Computed properties of Sr2BiSbV2O10 (P1)

Sr2BiSbV2O10 was modelled from SrBiVO5 (P-1) by replacing 50% of the Bi by Sb in an ordered pattern.

Structure relaxed by HSE06 in the program VASP. Also run on that structure: local-orbital LDA+U (SIESTA; U = 2.5 eV on V 3d). Relaxed separately: r2SCAN (VASP).

Computing times, on virtual CPUs of a shared Intel Xeon server
Method | k-points | One run
HSE06 (VASP) | 2×2×2 | not given
r2SCAN (VASP) | 5×4×5 | not given
LDA+U (SIESTA) | 5×4×5 | 2.2 min on 4 CPUs
MS1 (VASP) | 5×4×5 | not given
One run is the wall time to compute the 16-atom cell from scratch, at fixed geometry with those k-points, plus any analysis of its bands, orbitals and charges, which differs between methods. Semilocal runs correct the energies, forces and stresses of HSE06 (VASP) for a coarse k-mesh, and a single run's time leaves them out.

Spin-orbit coupling is left out of the properties listed below, though the crystal holds Bi and Sb. The HSE06 k-mesh is coarse, which can put its gap about 0.1 eV off.

The crystal is triclinic (P1). Its primitive cell in extended XYZ format, in Å:
16
Lattice="5.8722 -0.2173 0.0331 -1.0128 7.0099 0.0013 -2.6953 -2.3451 6.2885" pbc="T T T"
O -0.744 2.306 1.392
O 2.981 2.136 4.925
O -1.672 0.085 3.86
O 3.826 4.326 2.426
O -2.062 4.628 6.073
O 3.203 6.768 0.185
O -0.208 3.24 4.057
O 2.304 1.221 2.351
O 0.574 4.778 1.974
O 1.574 -0.334 4.461
V -0.628 3.685 2.417
V 2.79 0.756 3.935
Sr 0.083 -0.076 2.013
Sr 2.074 4.489 4.27
Sb -0.956 2.995 5.969
Bi 3.163 1.589 0.276

Sr has 8 O at 2.53 to 2.88 Å; V has 4 O at 1.66 to 1.75 Å; Bi has 5 O at 2.11 to 2.41 Å.

Property | HSE06 | r2SCAN | LDA+U
Band gap (eV) | 3.73 | 2.66 | 2.73
Formation energy (eV/atom) | −2.428 | −2.568 | n/a
Volume per atom (Å³) | 16.14 | 15.77 | n/a
Harmonic-mean hole mass (m_e) | n/a | 1.78 | n/a

In HSE06 the gap is indirect.

At 0 K, the machine-learned potential PET-OMat-S+D3(BJ) finds no imaginary vibration in a supercell of 32 atoms.